Relaxed structures: Sn2Te2Se

In a sheet of Sn2Te2Se, one Se atom in 7 was replaced by P, S or Br. All runs used one cell of 35 atoms, in which the atoms and the in-plane lattice relaxed.

A sheet of Sn2Te2Se, relaxed in r2SCAN:
35
Lattice="10.4614 -3.6239 0 -2.0923 10.8718 0 0 0 20.0684" pbc="T T F"
Te 8.369 -2.416 6.615
Te 2.092 1.208 6.615
Te 6.277 1.208 6.615
Te 0 4.832 6.615
Te 4.185 4.832 6.615
Te 8.369 4.832 6.615
Te 2.092 8.456 6.615
Sn 6.277 -1.208 8.279
Sn 0 2.416 8.279
Sn 4.185 2.416 8.279
Sn 8.369 2.416 8.279
Sn 2.092 6.04 8.279
Sn 6.277 6.04 8.279
Sn 0 9.664 8.279
Se 0 0 10.034
Se 4.185 0 10.034
Se 8.369 0 10.034
Se 2.092 3.624 10.034
Se 6.277 3.624 10.034
Se 0 7.248 10.034
Se 4.185 7.248 10.034
Sn 8.369 -2.416 11.789
Sn 2.092 1.208 11.789
Sn 6.277 1.208 11.789
Sn 0 4.832 11.789
Sn 4.185 4.832 11.789
Sn 8.369 4.832 11.789
Sn 2.092 8.456 11.789
Te 6.277 -1.208 13.454
Te 0 2.416 13.454
Te 4.185 2.416 13.454
Te 8.369 2.416 13.454
Te 2.092 6.04 13.454
Te 6.277 6.04 13.454
Te 0 9.664 13.454

A sheet of Sn2Te2Se, relaxed in PBEsol:
35
Lattice="10.3043 -3.5695 0 -2.0609 10.7085 0 0 0 20.0684" pbc="T T F"
Te 8.243 -2.38 6.598
Te 2.061 1.19 6.598
Te 6.183 1.19 6.598
Te 0 4.759 6.598
Te 4.122 4.759 6.598
Te 8.243 4.759 6.598
Te 2.061 8.329 6.598
Sn 6.183 -1.19 8.285
Sn 0 2.38 8.285
Sn 4.122 2.38 8.285
Sn 8.243 2.38 8.285
Sn 2.061 5.949 8.285
Sn 6.183 5.949 8.285
Sn 0 9.519 8.285
Se 0 0 10.034
Se 4.122 0 10.034
Se 8.243 0 10.034
Se 2.061 3.57 10.034
Se 6.183 3.57 10.034
Se 0 7.139 10.034
Se 4.122 7.139 10.034
Sn 8.243 -2.38 11.784
Sn 2.061 1.19 11.784
Sn 6.183 1.19 11.784
Sn 0 4.759 11.784
Sn 4.122 4.759 11.784
Sn 8.243 4.759 11.784
Sn 2.061 8.329 11.784
Te 6.183 -1.19 13.471
Te 0 2.38 13.471
Te 4.122 2.38 13.471
Te 8.243 2.38 13.471
Te 2.061 5.949 13.471
Te 6.183 5.949 13.471
Te 0 9.519 13.471

A sheet of Sn2Te2Se, relaxed in HSE06:
35
Lattice="10.4305 -3.6132 0 -2.0861 10.8397 0 0 0 20.0684" pbc="T T F"
Te 8.344 -2.409 6.65
Te 2.086 1.204 6.65
Te 6.258 1.204 6.65
Te 0 4.818 6.65
Te 4.172 4.818 6.65
Te 8.344 4.818 6.65
Te 2.086 8.431 6.65
Sn 6.258 -1.204 8.302
Sn 0 2.409 8.302
Sn 4.172 2.409 8.302
Sn 8.344 2.409 8.302
Sn 2.086 6.022 8.302
Sn 6.258 6.022 8.302
Sn 0 9.635 8.302
Se 0 0 10.034
Se 4.172 0 10.034
Se 8.344 0 10.034
Se 2.086 3.613 10.034
Se 6.258 3.613 10.034
Se 0 7.226 10.034
Se 4.172 7.226 10.034
Sn 8.344 -2.409 11.767
Sn 2.086 1.204 11.767
Sn 6.258 1.204 11.767
Sn 0 4.818 11.767
Sn 4.172 4.818 11.767
Sn 8.344 4.818 11.767
Sn 2.086 8.431 11.767
Te 6.258 -1.204 13.419
Te 0 2.409 13.419
Te 4.172 2.409 13.419
Te 8.344 2.409 13.419
Te 2.086 6.022 13.419
Te 6.258 6.022 13.419
Te 0 9.635 13.419

P substituting for Se in a sheet of Sn2Te2Se, 1 in 7, relaxed in r2SCAN:
35
Lattice="10.4429 -3.6175 0 -2.0886 10.8525 0 0 0 20.0684" pbc="T T F"
Te 8.35 -2.416 6.625
Te 2.087 1.212 6.625
Te 6.266 1.206 6.628
Te 8.36 4.822 6.625
Te 0.01 4.742 6.685
Te 4.242 4.872 6.685
Te 2.014 8.473 6.685
Sn 6.257 -1.21 8.288
Sn 4.178 2.422 8.288
Sn 8.363 2.406 8.288
Sn 2.089 6.029 8.295
Sn -0.008 2.307 8.351
Sn 6.36 6.075 8.351
Sn -0.087 9.706 8.351
P 0 0 10.034
Se 4.151 -0.001 10.029
Se 8.368 -0.022 10.029
Se 2.077 3.594 10.04
Se 6.278 3.641 10.029
Se 4.203 7.236 10.04
Se -0.014 7.257 10.04
Sn 8.441 -2.471 11.717
Sn 1.994 1.16 11.717
Sn 8.362 4.928 11.717
Sn 6.266 1.206 11.773
Sn -0.008 4.829 11.78
Sn 4.176 4.813 11.78
Sn 2.098 8.445 11.78
Te 6.341 -1.238 13.384
Te -0.006 2.413 13.444
Te 4.112 2.363 13.384
Te 8.345 2.493 13.384
Te 2.089 6.029 13.44
Te 6.267 6.023 13.444
Te 0.004 9.651 13.444

P substituting for Se in a sheet of Sn2Te2Se, 1 in 7, relaxed in PBEsol:
35
Lattice="10.2892 -3.5643 0 -2.0578 10.6928 0 0 0 20.0684" pbc="T T F"
Te 8.228 -2.384 6.611
Te 2.053 1.195 6.611
Te 6.174 1.188 6.606
Te 8.24 4.754 6.611
Te 0.009 4.665 6.669
Te 4.187 4.804 6.669
Te 1.977 8.352 6.669
Sn 6.164 -1.191 8.291
Sn 4.118 2.386 8.291
Sn 8.239 2.37 8.291
Sn 2.058 5.94 8.296
Sn -0.007 2.274 8.363
Sn 6.266 5.985 8.363
Sn -0.085 9.562 8.363
P 0 0 10.034
Se 4.1 0.004 10.032
Se 8.236 -0.015 10.032
Se 2.047 3.553 10.037
Se 6.185 3.576 10.032
Se -0.004 7.144 10.037
Se 4.131 7.125 10.037
Sn 8.316 -2.434 11.705
Sn 1.966 1.143 11.705
Sn 8.239 4.855 11.705
Sn 6.174 1.188 11.772
Sn 4.114 4.743 11.777
Sn -0.007 4.759 11.777
Sn 2.067 8.32 11.777
Te 6.254 -1.224 13.399
Te 4.045 2.324 13.399
Te 8.222 2.464 13.399
Te -0.008 2.375 13.457
Te 2.058 5.94 13.463
Te 6.179 5.934 13.457
Te 0.003 9.513 13.457

P substituting for Se in a sheet of Sn2Te2Se, 1 in 7, relaxed in HSE06:
35
Lattice="10.4176 -3.6088 0 -2.0835 10.8263 0 0 0 20.0684" pbc="T T F"
Te 8.328 -2.408 6.66
Te 2.085 1.209 6.66
Te 6.251 1.203 6.672
Te 0.009 4.727 6.728
Te 8.339 4.807 6.66
Te 4.236 4.861 6.728
Te 2.006 8.455 6.728
Sn 6.243 -1.208 8.315
Sn 4.167 2.415 8.315
Sn 8.342 2.401 8.315
Sn 2.084 6.015 8.329
Sn -0.009 2.298 8.37
Sn 6.349 6.061 8.37
Sn -0.089 9.685 8.37
P 0 0 10.034
Se 4.135 -0.007 10.026
Se 8.356 -0.024 10.026
Se 2.073 3.578 10.042
Se 6.261 3.64 10.026
Se -0.022 7.242 10.042
Se 4.199 7.224 10.042
Sn 8.423 -2.468 11.699
Sn 1.986 1.157 11.699
Sn 6.251 1.203 11.74
Sn 8.343 4.92 11.699
Sn -0.008 4.816 11.753
Sn 4.167 4.803 11.753
Sn 2.091 8.425 11.753
Te 6.328 -1.238 13.34
Te 4.098 2.356 13.34
Te 8.326 2.49 13.34
Te -0.005 2.411 13.409
Te 2.084 6.015 13.396
Te 6.249 6.008 13.409
Te 0.006 9.625 13.409

S substituting for Se in a sheet of Sn2Te2Se, 1 in 7, relaxed in r2SCAN:
35
Lattice="10.4506 -3.6202 0 -2.0901 10.8606 0 0 0 20.0684" pbc="T T F"
Te 8.371 -2.421 6.642
Te 2.078 1.202 6.642
Te 6.27 1.207 6.616
Te -0.001 4.806 6.631
Te 4.199 4.836 6.631
Te 8.362 4.84 6.642
Te 2.073 8.459 6.631
Sn 6.262 -1.209 8.277
Sn -0.002 2.386 8.331
Sn 4.182 2.422 8.277
Sn 8.367 2.407 8.277
Sn 2.09 6.034 8.265
Sn 6.295 6.046 8.331
Sn -0.023 9.669 8.331
S 0 0 10.034
Se 4.194 0.003 10.036
Se 8.351 0.01 10.036
Se 2.094 3.633 10.032
Se 6.266 3.607 10.036
Se 0.009 7.23 10.032
Se 4.167 7.238 10.032
Sn 8.384 -2.429 11.738
Sn 2.065 1.194 11.738
Sn 8.362 4.855 11.738
Sn 6.27 1.207 11.803
Sn -0.007 4.833 11.791
Sn 4.178 4.818 11.791
Sn 2.099 8.45 11.791
Te 6.288 -1.218 13.438
Te -0.001 2.401 13.426
Te 4.161 2.404 13.438
Te 8.362 2.435 13.438
Te 6.282 6.039 13.426
Te -0.01 9.661 13.426
Te 2.09 6.034 13.452

S substituting for Se in a sheet of Sn2Te2Se, 1 in 7, relaxed in PBEsol:
35
Lattice="10.2935 -3.5658 0 -2.0587 10.6973 0 0 0 20.0684" pbc="T T F"
Te 8.247 -2.388 6.626
Te 2.043 1.183 6.626
Te 6.176 1.189 6.597
Te -0.002 4.725 6.614
Te 4.144 4.768 6.614
Te 8.238 4.771 6.626
Te 2.034 8.337 6.614
Sn 6.168 -1.192 8.28
Sn -0.003 2.348 8.342
Sn 4.118 2.386 8.28
Sn 8.242 2.372 8.28
Sn 2.059 5.943 8.266
Sn 6.203 5.955 8.342
Sn -0.024 9.526 8.342
S 0 0 10.034
Se 4.129 0.003 10.036
Se 8.227 0.009 10.036
Se 2.062 3.577 10.032
Se 6.173 3.554 10.036
Se 0.008 7.123 10.032
Se 4.106 7.129 10.032
Sn 8.259 -2.395 11.727
Sn 2.031 1.177 11.727
Sn 8.238 4.784 11.727
Sn 6.176 1.189 11.802
Sn 4.117 4.746 11.789
Sn -0.007 4.759 11.789
Sn 2.066 8.324 11.789
Te -0.003 2.361 13.442
Te 6.192 5.948 13.442
Te -0.012 9.519 13.442
Te 6.201 -1.205 13.455
Te 4.091 2.364 13.455
Te 8.237 2.407 13.455
Te 2.059 5.943 13.471

S substituting for Se in a sheet of Sn2Te2Se, 1 in 7, relaxed in HSE06:
35
Lattice="10.4265 -3.6118 0 -2.0853 10.8355 0 0 0 20.0684" pbc="T T F"
Te 8.351 -2.415 6.681
Te 2.074 1.199 6.681
Te 6.256 1.204 6.662
Te -0.003 4.801 6.673
Te 4.184 4.821 6.673
Te 8.342 4.828 6.681
Te 2.074 8.437 6.673
Sn 6.249 -1.209 8.305
Sn 4.17 2.416 8.305
Sn 8.349 2.404 8.305
Sn 2.085 6.02 8.29
Sn -0.001 2.377 8.358
Sn 6.283 6.034 8.358
Sn -0.026 9.648 8.358
S 0 0 10.034
Se 4.197 0.007 10.037
Se 8.322 0.02 10.037
Se 2.093 3.638 10.031
Se 6.248 3.585 10.037
Se 0.019 7.204 10.031
Se 4.144 7.217 10.031
Sn 8.367 -2.424 11.71
Sn 2.058 1.19 11.71
Sn 8.343 4.846 11.71
Sn 6.256 1.204 11.778
Sn -0.007 4.819 11.764
Sn 4.171 4.808 11.764
Sn 2.092 8.432 11.764
Te 6.267 -1.213 13.395
Te -0.001 2.396 13.387
Te 4.157 2.403 13.395
Te 8.344 2.422 13.395
Te 2.085 6.02 13.406
Te 6.267 6.025 13.387
Te -0.01 9.639 13.387

Br substituting for Se in a sheet of Sn2Te2Se, 1 in 7, relaxed in r2SCAN:
35
Lattice="10.5027 -3.6382 0 -2.1005 10.9147 0 0 0 20.0684" pbc="T T F"
Te 8.407 -2.409 6.592
Te 2.112 1.2 6.592
Te 6.302 1.213 6.631
Te 4.125 4.783 6.558
Te 8.386 4.847 6.592
Te -0.021 4.951 6.558
Te 2.197 8.458 6.558
Sn 0.014 2.537 8.172
Sn 6.198 6.02 8.172
Sn 0.089 9.634 8.172
Sn 6.33 -1.212 8.286
Sn 4.188 2.401 8.286
Sn 8.387 2.449 8.286
Sn 2.101 6.064 8.28
Br 0 0 10.034
Se 4.273 0.001 10.036
Se 8.365 0.062 10.036
Se 6.267 3.576 10.036
Se 2.136 3.701 10.033
Se 0.037 7.215 10.033
Se 4.129 7.275 10.033
Sn 6.302 1.213 11.789
Sn 0.015 4.827 11.783
Sn 4.214 4.876 11.783
Sn 2.072 8.488 11.783
Sn 8.313 -2.358 11.897
Sn 2.204 1.256 11.897
Sn 8.388 4.74 11.897
Te 2.101 6.064 13.438
Te 6.205 -1.181 13.51
Te 8.423 2.326 13.51
Te 0.017 2.429 13.476
Te 4.277 2.493 13.51
Te 6.29 6.076 13.476
Te -0.005 9.686 13.476

Br substituting for Se in a sheet of Sn2Te2Se, 1 in 7, relaxed in PBEsol:
35
Lattice="10.3466 -3.5842 0 -2.0693 10.7526 0 0 0 20.0684" pbc="T T F"
Te 4.07 4.714 6.544
Te -0.022 4.871 6.544
Te 2.16 8.336 6.544
Te 8.285 -2.376 6.591
Te 2.077 1.182 6.591
Te 6.208 1.195 6.616
Te 8.262 4.779 6.591
Sn 0.014 2.501 8.192
Sn 6.104 5.929 8.192
Sn 0.09 9.49 8.192
Sn 6.231 -1.194 8.294
Sn 4.128 2.369 8.294
Sn 8.265 2.409 8.294
Sn 2.069 5.974 8.281
Br 0 0 10.034
Se 4.18 -0.004 10.035
Se 8.26 0.038 10.035
Se 2.094 3.618 10.034
Se 6.184 3.55 10.035
Se 0.017 7.13 10.034
Se 4.097 7.173 10.034
Sn 6.208 1.195 11.787
Sn 0.012 4.759 11.774
Sn 4.149 4.799 11.774
Sn 2.046 8.362 11.774
Sn 8.187 -2.322 11.876
Sn 2.173 1.239 11.876
Sn 8.264 4.667 11.876
Te 6.118 -1.168 13.525
Te 8.299 2.298 13.525
Te 0.015 2.39 13.477
Te 4.207 2.454 13.525
Te 2.069 5.974 13.452
Te 6.2 5.987 13.477
Te -0.007 9.545 13.477

Br substituting for Se in a sheet of Sn2Te2Se, 1 in 7, relaxed in HSE06:
35
Lattice="10.4761 -3.629 0 -2.0952 10.8871 0 0 0 20.0684" pbc="T T F"
Te 8.381 -2.394 6.61
Te 2.117 1.197 6.61
Te 4.095 4.765 6.602
Te 8.359 4.826 6.61
Te -0.016 4.958 6.602
Te 2.207 8.422 6.602
Te 6.286 1.21 6.666
Sn 0.019 2.522 8.187
Sn 6.188 6.013 8.187
Sn 0.079 9.61 8.187
Sn 6.322 -1.21 8.303
Sn 4.172 2.388 8.303
Sn 8.363 2.451 8.303
Sn 2.095 6.048 8.309
Br 0 0 10.034
Se 4.289 0.002 10.034
Se 8.33 0.084 10.034
Se 6.238 3.543 10.034
Se 2.143 3.716 10.034
Se 0.051 7.174 10.034
Se 4.092 7.256 10.034
Sn 6.286 1.21 11.76
Sn 0.018 4.807 11.765
Sn 4.209 4.871 11.765
Sn 2.058 8.468 11.765
Sn 8.301 -2.352 11.881
Sn 2.193 1.245 11.881
Sn 8.362 4.736 11.881
Te 2.095 6.048 13.403
Te 6.174 -1.164 13.467
Te 8.397 2.3 13.467
Te 0.022 2.432 13.459
Te 4.285 2.493 13.467
Te 6.264 6.061 13.459
Te 0 9.652 13.459
